Crystal record: Mg5ZnTe3Se3 (R3)

This crystal was built from Cd5ZnS3Se3 (R3; itself made from CdS by substitution) by replacing Cd by Mg, then replacing S by Te.

Structure relaxed by r2SCAN in our DFT code. Also run on that structure: the hybrid HSE06 (VASP). Relaxed separately: PBEsol (our DFT code) and the machine-learned potential PET-OMat-S+D3(BJ).

Computing times, on virtual CPUs of a shared AMD EPYC server
Method | k-points | One run
r2SCAN (our DFT code) | 4×4×4 | 66 s on 1 CPU
PBEsol (our DFT code) | 4×4×4 | 38 s on 1 CPU
OFR2 (VASP) | 4×4×4 | not given
GLLB-SC (GPAW) | 4×4×4 | not given
PBE0 (VASP) | 2×2×2 | not given
HSE06 (VASP) | 2×2×2 | not given
PET-OMat-S+D3(BJ) | n/a | under 1 s on 1 CPU
One run is the wall time to compute the 12-atom cell from scratch, at fixed geometry with those k-points, plus any analysis of its bands, orbitals and charges, which differs between methods.

Spin-orbit coupling is left out of the properties listed below, though the crystal holds Te.

Trigonal, R3 (No. 146, hexagonal axes), with a = 7.556 Å, c = 21.215 Å
Te 9b (0.0096, 0.3453, 0.2924)
Zn 3a (0, 0, 0.6722)
Se 3a (0, 0, 0.1290), 3a (0, 0, 0.7895), 3a (0, 0, 0.4595)
Mg 9b (0.3362, 0.0005, 0.1599), 3a (0, 0, 0.0082), 3a (0, 0, 0.3387)

Zn has 1 Se at 2.49 and 3 Te at 2.63 Å.

Property | r2SCAN | HSE06 | PBEsol | PET-OMat-S+D3(BJ)
Band gap (eV) | 2.39 | 2.61 | 1.70 | n/a
Formation energy (eV/atom) | −1.155 | n/a | −0.928 | −0.921
Volume per atom (Å³) | 29.13 | n/a | 28.79 | 28.58
Mean static permittivity | 7.6 | n/a | 8.3 | n/a
Bulk modulus (GPa) | n/a | n/a | 43 | 43
Harmonic-mean electron mass (m_e) | 0.213 | n/a | 0.180 | n/a

In r2SCAN the gap is direct; the valence edge is mainly Te p. GLLB-SC in the program GPAW disagrees on the band gap, giving 3.55 eV. PBE0 typically makes a semiconductor's gap 0.5 eV too wide. The hybrid PBE0 in the program VASP disagrees on the band gap, giving 3.27 eV.

At 0 K, r2SCAN finds no imaginary vibration at the zone centre.